Relaxed structures: Ti6Ga2O

One point defect at a time was put into Ti6Ga2O: O vacancy; Ga vacancy; O interstitial. The perfect cell has 36 atoms. Its lattice was held, and the atoms relaxed.

Ti6Ga2O (Fm-3m), relaxed in r2SCAN+D3(BJ):
{"group": "Fm-3m", "cell": {"a": 8.041}, "sites": [["Ga", "8c", 0.25, 0.25, 0.25], ["O", "4a", 0, 0, 0], ["Ti", "24e", 0, 0, 0.2599]]}

A neutral O vacancy in Ti6Ga2O (Fm-3m), 36-atom cell, relaxed in r2SCAN:
{"group": "Pm-3m", "cell": {"a": 8.091}, "sites": [["Ga", "8g", 0.2502, 0.2502, 0.2502], ["O", "3c", 0, 0.5, 0.5], ["Ti", "6e", 0, 0, 0.2542], ["Ti", "6f", 0.2584, 0.5, 0.5], ["Ti", "12h", 0, 0.2391, 0.5]]}

A neutral O vacancy in Ti6Ga2O (Fm-3m), 36-atom cell, relaxed in PBEsol:
{"group": "Pm-3m", "cell": {"a": 8.029}, "sites": [["Ga", "8g", 0.2503, 0.2503, 0.2503], ["O", "3c", 0, 0.5, 0.5], ["Ti", "6e", 0, 0, 0.2528], ["Ti", "6f", 0.2576, 0.5, 0.5], ["Ti", "12h", 0, 0.2398, 0.5]]}

A neutral O vacancy in Ti6Ga2O (Fm-3m), 36-atom cell, relaxed in r2SCAN+D3(BJ):
{"group": "Pm-3m", "cell": {"a": 8.041}, "sites": [["Ga", "8g", 0.2502, 0.2502, 0.2502], ["O", "3c", 0, 0.5, 0.5], ["Ti", "6e", 0, 0, 0.2537], ["Ti", "6f", 0.2584, 0.5, 0.5], ["Ti", "12h", 0, 0.239, 0.5]]}

A neutral Ga vacancy in Ti6Ga2O (Fm-3m), 36-atom cell, spin-polarized, relaxed in r2SCAN:
{"group": "P-43m", "cell": {"a": 8.091}, "sites": [["Ga", "1a", 0, 0, 0], ["Ga", "3c", 0, 0.5, 0.5], ["Ga", "3d", 0, 0, 0.5], ["O", "4e", 0.254, 0.254, 0.746], ["Ti", "12i", 0.0075, 0.2487, 0.2487], ["Ti", "12i", 0.2462, 0.2462, 0.4894]]}

A neutral Ga vacancy in Ti6Ga2O (Fm-3m), 36-atom cell, spin-polarized, relaxed in PBEsol (doubtful):
{"group": "P-43m", "cell": {"a": 8.029}, "sites": [["Ga", "1a", 0, 0, 0], ["Ga", "3c", 0, 0.5, 0.5], ["Ga", "3d", 0, 0, 0.5], ["O", "4e", 0.2539, 0.2539, 0.7461], ["Ti", "12i", 0.0065, 0.2488, 0.2488], ["Ti", "12i", 0.2465, 0.2465, 0.4896]]}

A neutral Ga vacancy in Ti6Ga2O (Fm-3m), 36-atom cell, spin-polarized, relaxed in r2SCAN+D3(BJ):
{"group": "P-43m", "cell": {"a": 8.041}, "sites": [["Ga", "1a", 0, 0, 0], ["Ga", "3c", 0, 0.5, 0.5], ["Ga", "3d", 0, 0, 0.5], ["O", "4e", 0.2539, 0.2539, 0.7461], ["Ti", "12i", 0.0077, 0.2489, 0.2489], ["Ti", "12i", 0.2467, 0.2467, 0.4894]]}

A neutral O interstitial in Ti6Ga2O (Fm-3m), 36-atom cell, relaxed in r2SCAN:
{"group": "Cmmm", "cell": {"a": 11.443, "b": 11.443, "c": 8.091}, "sites": [["Ga", "4k", 0, 0, 0.2221], ["Ga", "4l", 0, 0.5, 0.2511], ["Ga", "8m", 0.25, 0.25, 0.2519], ["O", "2d", 0, 0, 0.5], ["O", "4g", 0.2496, 0, 0], ["O", "4j", 0, 0.2491, 0.5], ["Ti", "8n", 0, 0.2518, 0.2399], ["Ti", "8o", 0.2457, 0.5, 0.2569], ["Ti", "8p", 0.1201, 0.3711, 0], ["Ti", "8p", 0.1226, 0.1327, 0], ["Ti", "8q", 0.1291, 0.3801, 0.5], ["Ti", "8q", 0.1302, 0.1204, 0.5]]}

A neutral O interstitial in Ti6Ga2O (Fm-3m), 36-atom cell, relaxed in PBEsol:
{"group": "Cmmm", "cell": {"a": 11.354, "b": 11.354, "c": 8.029}, "sites": [["Ga", "4k", 0, 0, 0.2213], ["Ga", "4l", 0, 0.5, 0.2514], ["Ga", "8m", 0.25, 0.25, 0.2521], ["O", "2d", 0, 0, 0.5], ["O", "4g", 0.2496, 0, 0], ["O", "4j", 0, 0.2505, 0.5], ["Ti", "8n", 0, 0.2516, 0.2407], ["Ti", "8o", 0.2462, 0.5, 0.2561], ["Ti", "8p", 0.1204, 0.3716, 0], ["Ti", "8p", 0.1235, 0.1324, 0], ["Ti", "8q", 0.1289, 0.1216, 0.5], ["Ti", "8q", 0.1291, 0.38, 0.5]]}

A neutral O interstitial in Ti6Ga2O (Fm-3m), 36-atom cell, relaxed in r2SCAN+D3(BJ):
{"group": "Cmmm", "cell": {"a": 11.372, "b": 11.372, "c": 8.041}, "sites": [["Ga", "4k", 0, 0, 0.2226], ["Ga", "4l", 0, 0.5, 0.2511], ["Ga", "8m", 0.25, 0.25, 0.2517], ["O", "2d", 0, 0, 0.5], ["O", "4g", 0.2496, 0, 0], ["O", "4j", 0, 0.2491, 0.5], ["Ti", "8n", 0, 0.2518, 0.2399], ["Ti", "8o", 0.2457, 0.5, 0.257], ["Ti", "8p", 0.12, 0.3712, 0], ["Ti", "8p", 0.1227, 0.1327, 0], ["Ti", "8q", 0.129, 0.3802, 0.5], ["Ti", "8q", 0.1306, 0.1208, 0.5]]}
